Relaxed structures: MnFe2Si

Biaxial strain was applied to MnFe2Si in the (110) plane. Positive strain is tensile. The atoms and the rest of the lattice relaxed, so that the only stress is the imposed one.

MnFe2Si (Fm-3m), -1.6% biaxial strain in the (110) plane, spin-polarized, relaxed in PBEsol:
{"group": "Immm", "cell": {"a": 3.841, "b": 3.95, "c": 5.431}, "sites": [["Fe", "4j", 0, 0.5, 0.2489], ["Mn", "2a", 0, 0, 0], ["Si", "2c", 0, 0, 0.5]]}

MnFe2Si (Fm-3m), -1.6% biaxial strain in the (110) plane, spin-polarized, relaxed in r2SCAN:
{"group": "Immm", "cell": {"a": 3.86, "b": 3.971, "c": 5.459}, "sites": [["Fe", "4j", 0, 0.5, 0.2489], ["Mn", "2a", 0, 0, 0], ["Si", "2c", 0, 0, 0.5]]}

MnFe2Si (Fm-3m), -1.6% biaxial strain in the (110) plane, spin-polarized, relaxed in HSE06 (doubtful):
{"group": "Immm", "cell": {"a": 4.058, "b": 4.338, "c": 5.739}, "sites": [["Fe", "4j", 0, 0.5, 0.2453], ["Mn", "2a", 0, 0, 0], ["Si", "2c", 0, 0, 0.5]]}

MnFe2Si (Fm-3m), -0.8% biaxial strain in the (110) plane, spin-polarized, relaxed in PBEsol:
{"group": "Immm", "cell": {"a": 3.872, "b": 3.926, "c": 5.476}, "sites": [["Fe", "4j", 0, 0.5, 0.2494], ["Mn", "2a", 0, 0, 0], ["Si", "2c", 0, 0, 0.5]]}

MnFe2Si (Fm-3m), -0.8% biaxial strain in the (110) plane, spin-polarized, relaxed in r2SCAN:
{"group": "Immm", "cell": {"a": 3.891, "b": 3.951, "c": 5.503}, "sites": [["Fe", "4j", 0, 0.5, 0.2493], ["Mn", "2a", 0, 0, 0], ["Si", "2c", 0, 0, 0.5]]}

MnFe2Si (Fm-3m), -0.8% biaxial strain in the (110) plane, spin-polarized, relaxed in HSE06 (doubtful):
{"group": "Immm", "cell": {"a": 4.091, "b": 4.328, "c": 5.786}, "sites": [["Fe", "4j", 0, 0.5, 0.2462], ["Mn", "2a", 0, 0, 0], ["Si", "2c", 0, 0, 0.5]]}

MnFe2Si (Fm-3m), +0.8% biaxial strain in the (110) plane, spin-polarized, relaxed in PBEsol:
{"group": "Immm", "cell": {"a": 3.879, "b": 3.934, "c": 5.564}, "sites": [["Fe", "4j", 0, 0.5, 0.2494], ["Mn", "2a", 0, 0, 0], ["Si", "2c", 0, 0, 0.5]]}

MnFe2Si (Fm-3m), +0.8% biaxial strain in the (110) plane, spin-polarized, relaxed in HSE06 (doubtful):
{"group": "Immm", "cell": {"a": 4.016, "b": 4.157, "c": 5.879}, "sites": [["Fe", "4j", 0, 0.5, 0.2491], ["Mn", "2a", 0, 0, 0], ["Si", "2c", 0, 0, 0.5]]}

MnFe2Si (Fm-3m), +1.6% biaxial strain in the (110) plane, spin-polarized, relaxed in PBEsol:
{"group": "Immm", "cell": {"a": 3.856, "b": 3.965, "c": 5.608}, "sites": [["Fe", "4j", 0, 0.5, 0.2487], ["Mn", "2a", 0, 0, 0], ["Si", "2c", 0, 0, 0.5]]}

MnFe2Si (Fm-3m), +1.6% biaxial strain in the (110) plane, spin-polarized, relaxed in HSE06 (doubtful):
{"group": "Immm", "cell": {"a": 3.999, "b": 4.19, "c": 5.926}, "sites": [["Fe", "4j", 0, 0.5, 0.2485], ["Mn", "2a", 0, 0, 0], ["Si", "2c", 0, 0, 0.5]]}

MnFe2Si (Fm-3m), +1.6% biaxial strain in the (110) plane, other dimensions held, spin-polarized, relaxed in PBEsol:
{"group": "Immm", "cell": {"a": 3.903, "b": 3.965, "c": 5.608}, "sites": [["Fe", "4j", 0, 0.5, 0.2492], ["Mn", "2a", 0, 0, 0], ["Si", "2c", 0, 0, 0.5]]}

MnFe2Si (Fm-3m), +1.6% biaxial strain in the (110) plane, other dimensions held, spin-polarized, relaxed in r2SCAN (doubtful):
{"group": "Immm", "cell": {"a": 3.923, "b": 3.986, "c": 5.637}, "sites": [["Fe", "4j", 0, 0.5, 0.249], ["Mn", "2a", 0, 0, 0], ["Si", "2c", 0, 0, 0.5]]}

MnFe2Si (Fm-3m), +1.6% biaxial strain in the (110) plane, other dimensions held, spin-polarized, relaxed in HSE06 (doubtful):
{"group": "Immm", "cell": {"a": 4.124, "b": 4.19, "c": 5.926}, "sites": [["Fe", "4j", 0, 0.5, 0.2508], ["Mn", "2a", 0, 0, 0], ["Si", "2c", 0, 0, 0.5]]}
